Relaxed structures: VO2

A uniaxial stress strained VO2 along [110]. Positive strain is tensile. The atoms and the rest of the lattice relaxed, so that the only stress is the imposed one.

VO2 (P42/mnm), +0.75% uniaxial strain along [110], spin-polarized, relaxed in r2SCAN (VASP):
{"group": "Cmmm", "cell": {"a": 6.429, "b": 6.475, "c": 2.829}, "sites": [["O", "4h", 0.1998, 0, 0.5], ["O", "4i", 0, 0.3004, 0], ["V", "2a", 0, 0, 0], ["V", "2c", 0, 0.5, 0.5]]}

VO2 (P42/mnm), +0.75% uniaxial strain along [110], spin-polarized, relaxed in PBEsol (Quantum ESPRESSO):
{"group": "Cmmm", "cell": {"a": 6.421, "b": 6.466, "c": 2.796}, "sites": [["O", "4h", 0.201, 0, 0.5], ["O", "4i", 0, 0.299, 0], ["V", "2a", 0, 0, 0], ["V", "2c", 0, 0.5, 0.5]]}

VO2 (P42/mnm), +1.5% uniaxial strain along [110], spin-polarized, relaxed in r2SCAN (VASP):
{"group": "Cmmm", "cell": {"a": 6.431, "b": 6.524, "c": 2.823}, "sites": [["O", "4h", 0.1998, 0, 0.5], ["O", "4i", 0, 0.3008, 0], ["V", "2a", 0, 0, 0], ["V", "2c", 0, 0.5, 0.5]]}

VO2 (P42/mnm), +1.5% uniaxial strain along [110], spin-polarized, relaxed in PBEsol (Quantum ESPRESSO):
{"group": "Cmmm", "cell": {"a": 6.423, "b": 6.514, "c": 2.789}, "sites": [["O", "4h", 0.201, 0, 0.5], ["O", "4i", 0, 0.2992, 0], ["V", "2a", 0, 0, 0], ["V", "2c", 0, 0.5, 0.5]]}

VO2 (P42/mnm), +1.5% uniaxial strain along [110], other dimensions held, spin-polarized, relaxed in r2SCAN (VASP):
{"group": "Cmmm", "cell": {"a": 6.427, "b": 6.524, "c": 2.836}, "sites": [["O", "4h", 0.1994, 0, 0.5], ["O", "4i", 0, 0.3012, 0], ["V", "2a", 0, 0, 0], ["V", "2c", 0, 0.5, 0.5]]}

VO2 (P42/mnm), +1.5% uniaxial strain along [110], other dimensions held, spin-polarized, relaxed in PBEsol (Quantum ESPRESSO):
{"group": "Cmmm", "cell": {"a": 6.418, "b": 6.514, "c": 2.804}, "sites": [["O", "4h", 0.2006, 0, 0.5], ["O", "4i", 0, 0.2996, 0], ["V", "2a", 0, 0, 0], ["V", "2c", 0, 0.5, 0.5]]}
